Computed properties of Zr2GaSeS3 (C2/m)

This crystal was modelled from Zr2InSe4 (P2/m) by replacing In by Ga, then replacing 75% of the Se by S in an ordered pattern.

Method
GPAW relaxed the cell in PBEsol, with GPAW's PBE PAW data sets, plane waves to 550 eV, Gaussian smearing of 0.1 eV. A copy was also relaxed with the machine-learned potential PET-OMat-S.

Computing times, on virtual CPUs of a shared Intel Xeon server
Method | k-points | One run
PBEsol (GPAW) | 5×5×4 | 7.5 min on 8 CPUs
r2SCAN (VASP) | 5×5×4 | not given
PET-OMat-S | n/a | under 1 s on 1 CPU
One run is the wall time to compute the 14-atom cell from scratch, at fixed geometry with those k-points, plus any analysis of its bands, orbitals and charges, which differs between methods.

The formation energy's elemental references include the S8 molecule. The density of states is a broadened average over interpolated bands, and can be 20% or more from the value at the Fermi level itself.

Structure
The crystal is monoclinic (C2/m). Its primitive cell in extended XYZ format, in Å:
14
Lattice="0 -7.1728 0 -6.2158 -3.5864 -0.1472 0.0575 0 -7.2327" pbc="T T T"
S -4.09 -3.586 -5.218
S -2.069 -7.173 -2.162
S -5.188 -8.961 -2.22
S -5.188 -5.385 -2.22
S -0.97 -1.798 -5.16
S -0.97 -5.374 -5.16
Se -4.061 -7.173 -5.411
Se -2.098 -3.586 -1.969
Zr 0.029 0 -3.616
Zr 0.029 -3.586 -3.616
Zr -3.079 -1.793 -3.69
Zr -3.079 -5.38 -3.69
Ga 0 0 0
Ga 0 -3.586 0

Properties
Property | Method and value
Formation energy (eV/atom) | PBEsol gives −1.299, PET-OMat-S gives −1.265
Volume per atom (Å³) | PBEsol gives 23.04, PET-OMat-S gives 24.64
Bulk modulus (GPa) | PET-OMat-S gives 34
Density of states within 0.4 eV of E_F (states/eV per atom) | PBEsol gives 0.33

It has no band gap in PBEsol, and the states at the Fermi level are mainly Zr d. The tight-binding model GFN1-xTB has no result, as it relaxes the crystal to another structure.

Stability
At 0 K, PET-OMat-S finds it unstable, with imaginary vibration at the zone centre (down to 30i cm⁻¹).